Relaxed structures: Ir

The amount of Co in Ir was varied, by putting it in place of one Ir atom in cells of 27, 16 and 8 atoms. In each cell the atoms and the lattice relaxed.

Co substituting for Ir in Ir (Fm-3m), 3.7% Co, spin-polarized, relaxed in PBEsol (Quantum ESPRESSO):
{"group": "Fm-3m", "cell": {"a": 11.457}, "sites": [["Co", "4a", 0, 0, 0], ["Ir", "24e", 0, 0, 0.3329], ["Ir", "32f", 0.1669, 0.1669, 0.3331], ["Ir", "48h", 0, 0.1657, 0.1657]]}

Co substituting for Ir in Ir (Fm-3m), 6.25% Co, spin-polarized, relaxed in PBEsol (Quantum ESPRESSO):
{"group": "Im-3m", "cell": {"a": 7.625}, "sites": [["Co", "2a", 0, 0, 0], ["Ir", "6b", 0, 0, 0.5], ["Ir", "24h", 0, 0.2487, 0.2487]]}

Co substituting for Ir in Ir (Fm-3m), 12.5% Co, spin-polarized, relaxed in PBEsol (Quantum ESPRESSO):
{"group": "Fm-3m", "cell": {"a": 7.588}, "sites": [["Co", "4a", 0, 0, 0], ["Ir", "4b", 0, 0, 0.5], ["Ir", "24d", 0, 0.25, 0.25]]}

Co substituting for Ir in Ir (Fm-3m), 12.5% Co, spin-polarized, relaxed in rSCAN (GPAW) (doubtful):
{"group": "Fm-3m", "cell": {"a": 7.639}, "sites": [["Co", "4a", 0, 0, 0], ["Ir", "4b", 0, 0, 0.5], ["Ir", "24d", 0, 0.25, 0.25]]}
